Crystal record: YNi4Cd (F-43m)

The starting structure is a calculated one from the Open Quantum Materials Database.

How was it computed?
VASP relaxed the cell in r2SCAN, with PBE PAW potentials (Ni, Y_sv, Cd), a 450 eV cutoff, Gaussian smearing of 0.1 eV. That geometry also served for the hybrid HSE06 (VASP). A copy was also relaxed with PBEsol (VASP) and the machine-learned potential PET-OMat-S.

Computing times, on virtual CPUs of a shared Intel Xeon server
Method | k-points | One run
r2SCAN (VASP) | 10×10×10 | not given
r2SCAN (GPAW) | 10×10×10 | 5.3 min on 2 CPUs
PBEsol (VASP) | 10×10×10 | not given
SCAN+rVV10 (VASP) | 10×10×10 | not given
LAK (VASP) | 10×10×10 | not given
HSE06 (VASP) | 8×8×8 | not given
PET-OMat-S | n/a | under 1 s on 1 CPU
PBEsol+DMFT (w2dynamics) | 10×10×10 | not given
One run is the wall time to compute the 6-atom cell from scratch, at fixed geometry with those k-points, plus any analysis of its bands, orbitals and charges, which differs between methods. HSE06 (VASP) takes its exact exchange from every second k-point along each axis. DMFT's k-points and times are for primitive cells, which can have fewer atoms, and one run covers its bands and all the iterations of its loop.

The properties listed below are for a state with no moment on Ni. HSE06 tends to make a metal's bands too wide and its moments too large, so a GGA is often nearer to measurement. The density of states is a broadened average over interpolated bands, and can be 20% or more from the value at the Fermi level itself. The k-mesh alone can make changes of about 3% in the density of states, so its trend here is hardly resolved.

Where are the atoms?
Cubic, F-43m (No. 216), with a = 6.970 Å
Ni 16e (0.124, 0.124, 0.624)
Y 4a (0, 0, 0)
Cd 4c (1/4, 1/4, 1/4)

What is known of its stability?
At 0 K, PET-OMat-S finds no imaginary vibration in a supercell of 48 atoms.

What does the calculation predict?
Property | Method and value
Formation energy (eV/atom) | r2SCAN gives −0.326, PBEsol gives −0.368, PET-OMat-S gives −0.350
Volume per atom (Å³) | r2SCAN gives 14.11, PBEsol gives 13.84, PET-OMat-S gives 14.43
Bulk modulus (GPa) | PET-OMat-S gives 131
Density of states at E_F (states/eV per atom) | r2SCAN gives 0.66, HSE06 gives 0.36, PBEsol gives 0.75

It has no band gap in r2SCAN, and the states at the Fermi level are mainly Ni d. It has none in HSE06 either. Dynamical mean-field theory (PBEsol+DMFT in w2dynamics; U = 8.5 eV and J = 0.93 eV on Ni d) describes the paramagnet at 600 K. Such results depend on U and J. The paramagnet is a Fermi liquid. It has a mass enhancement of 1.6 and no large unscreened d moment.

What has been measured?
The measured lattice constant a is 7.031 Å at 295 K (Lee, 2018), while r2SCAN gives 6.970 Å. The measured volume per atom is 14.48 Å³ at 295 K (Lee, 2018), while r2SCAN gives 14.11 Å³.